Relaxed structures: In2NSb

A uniaxial stress strained In2NSb along [100]. Positive strain is tensile. Indices refer to the conventional cell of the ordered crystal (Cm). The atoms and the rest of the lattice relaxed, so that the only stress is the imposed one.

In2NSb (Cm), relaxed in PBEsol (Quantum ESPRESSO):
{"group": "Cm", "cell": {"a": 13.197, "b": 3.938, "c": 7.24, "beta": 99.95}, "sites": [["In", "2a", 0.0307, 0, 0.0671], ["In", "2a", 0.2342, 0.5, 0.2933], ["In", "2a", 0.2688, 0, 0.6896], ["In", "2a", 0.4705, 0, 0.4322], ["N", "2a", 0.0677, 0.5, 0.214], ["N", "2a", 0.3023, 0, 0.4093], ["Sb", "2a", 0.0582, 0, 0.6853], ["Sb", "2a", 0.3177, 0.5, 0.9592]]}

In2NSb (Cm), relaxed in PBE (SIESTA):
{"group": "Cm", "cell": {"a": 13.523, "b": 4.06, "c": 7.383, "beta": 99.95}, "sites": [["In", "2a", 0.0292, 0, 0.066], ["In", "2a", 0.2341, 0.5, 0.2914], ["In", "2a", 0.2683, 0, 0.6907], ["In", "2a", 0.4719, 0, 0.4369], ["N", "2a", 0.0673, 0.5, 0.2135], ["N", "2a", 0.3029, 0, 0.4099], ["Sb", "2a", 0.0587, 0, 0.6844], ["Sb", "2a", 0.3176, 0.5, 0.9572]]}

In2NSb (Cm), -1.2% uniaxial strain along [100], relaxed in PBEsol (Quantum ESPRESSO):
{"group": "Cm", "cell": {"a": 13.038, "b": 3.943, "c": 7.281, "beta": 99.76}, "sites": [["In", "2a", 0.0306, 0, 0.0674], ["In", "2a", 0.2351, 0.5, 0.2941], ["In", "2a", 0.2697, 0, 0.6892], ["In", "2a", 0.4718, 0, 0.433], ["N", "2a", 0.0674, 0.5, 0.213], ["N", "2a", 0.3021, 0, 0.4094], ["Sb", "2a", 0.0572, 0, 0.6863], ["Sb", "2a", 0.3159, 0.5, 0.9577]]}

In2NSb (Cm), -1.2% uniaxial strain along [100], relaxed in PBE (SIESTA):
{"group": "Cm", "cell": {"a": 13.36, "b": 4.066, "c": 7.42, "beta": 99.74}, "sites": [["In", "2a", 0.0293, 0, 0.0662], ["In", "2a", 0.235, 0.5, 0.2923], ["In", "2a", 0.269, 0, 0.6907], ["In", "2a", 0.473, 0, 0.4372], ["N", "2a", 0.0671, 0.5, 0.2126], ["N", "2a", 0.3028, 0, 0.4101], ["Sb", "2a", 0.0576, 0, 0.6849], ["Sb", "2a", 0.3161, 0.5, 0.956]]}

In2NSb (Cm), -2.4% uniaxial strain along [100], relaxed in PBEsol (Quantum ESPRESSO):
{"group": "Cm", "cell": {"a": 12.879, "b": 3.944, "c": 7.328, "beta": 99.55}, "sites": [["In", "2a", 0.0306, 0, 0.0674], ["In", "2a", 0.2362, 0.5, 0.2951], ["In", "2a", 0.2707, 0, 0.6888], ["In", "2a", 0.4733, 0, 0.4335], ["N", "2a", 0.0672, 0.5, 0.212], ["N", "2a", 0.302, 0, 0.4097], ["Sb", "2a", 0.0561, 0, 0.6871], ["Sb", "2a", 0.314, 0.5, 0.9564]]}

In2NSb (Cm), -2.4% uniaxial strain along [100], relaxed in PBE (SIESTA):
{"group": "Cm", "cell": {"a": 13.197, "b": 4.068, "c": 7.463, "beta": 99.57}, "sites": [["In", "2a", 0.0294, 0, 0.0662], ["In", "2a", 0.2359, 0.5, 0.2933], ["In", "2a", 0.2699, 0, 0.6904], ["In", "2a", 0.4743, 0, 0.4374], ["N", "2a", 0.0669, 0.5, 0.2116], ["N", "2a", 0.3027, 0, 0.4105], ["Sb", "2a", 0.0565, 0, 0.6855], ["Sb", "2a", 0.3144, 0.5, 0.955]]}

In2NSb (Cm), -3.6% uniaxial strain along [100], relaxed in PBEsol (Quantum ESPRESSO):
{"group": "Cm", "cell": {"a": 12.72, "b": 3.945, "c": 7.38, "beta": 99.37}, "sites": [["In", "2a", 0.0304, 0, 0.0676], ["In", "2a", 0.2373, 0.5, 0.2959], ["In", "2a", 0.2718, 0, 0.6883], ["In", "2a", 0.4748, 0, 0.434], ["N", "2a", 0.0669, 0.5, 0.2111], ["N", "2a", 0.3019, 0, 0.41], ["Sb", "2a", 0.0549, 0, 0.688], ["Sb", "2a", 0.3119, 0.5, 0.9551]]}

In2NSb (Cm), -3.6% uniaxial strain along [100], relaxed in PBE (SIESTA):
{"group": "Cm", "cell": {"a": 13.035, "b": 4.072, "c": 7.508, "beta": 99.41}, "sites": [["In", "2a", 0.0295, 0, 0.0662], ["In", "2a", 0.2369, 0.5, 0.2943], ["In", "2a", 0.2709, 0, 0.6904], ["In", "2a", 0.4755, 0, 0.4375], ["N", "2a", 0.0666, 0.5, 0.2107], ["N", "2a", 0.3025, 0, 0.4109], ["Sb", "2a", 0.0553, 0, 0.6859], ["Sb", "2a", 0.3127, 0.5, 0.9541]]}

In2NSb (Cm), -3.6% uniaxial strain along [100], other dimensions held, relaxed in PBEsol (Quantum ESPRESSO):
{"group": "Cm", "cell": {"a": 12.721, "b": 3.937, "c": 7.233, "beta": 99.59}, "sites": [["In", "2a", 0.0319, 0, 0.0654], ["In", "2a", 0.2361, 0.5, 0.2986], ["In", "2a", 0.2721, 0, 0.6924], ["In", "2a", 0.4727, 0, 0.4313], ["N", "2a", 0.0668, 0.5, 0.2089], ["N", "2a", 0.301, 0, 0.4098], ["Sb", "2a", 0.0555, 0, 0.6844], ["Sb", "2a", 0.3138, 0.5, 0.9591]]}

In2NSb (Cm), -3.6% uniaxial strain along [100], other dimensions held, relaxed in PBE (SIESTA):
{"group": "Cm", "cell": {"a": 13.036, "b": 4.06, "c": 7.374, "beta": 99.6}, "sites": [["In", "2a", 0.0305, 0, 0.0655], ["In", "2a", 0.2361, 0.5, 0.2958], ["In", "2a", 0.271, 0, 0.6927], ["In", "2a", 0.474, 0, 0.4359], ["N", "2a", 0.0666, 0.5, 0.2095], ["N", "2a", 0.3018, 0, 0.4098], ["Sb", "2a", 0.0559, 0, 0.6841], ["Sb", "2a", 0.3142, 0.5, 0.9567]]}
